Relaxed structures: PbSnSb2

In PbSnSb2, every Sb atom was replaced by P, As or Bi. Each began in the structure of PbSnSb2, and the atoms and the lattice relaxed within its symmetry.

PbSnSb2 (P-6m2), relaxed in LDA (VASP):
{"group": "P-6m2", "cell": {"a": 5.148, "c": 6.076}, "sites": [["Pb", "1f", "2/3", "1/3", 0.5], ["Sb", "1b", 0, 0, 0.5], ["Sb", "1e", "2/3", "1/3", 0], ["Sn", "1a", 0, 0, 0]]}

PbSnAs2 (P-6m2), held on the lattice of PbSnSb2, relaxed in LDA (VASP):
{"group": "P-6m2", "cell": {"a": 5.148, "c": 6.076}, "sites": [["As", "1b", 0, 0, 0.5], ["As", "1e", "2/3", "1/3", 0], ["Pb", "1f", "2/3", "1/3", 0.5], ["Sn", "1a", 0, 0, 0]]}
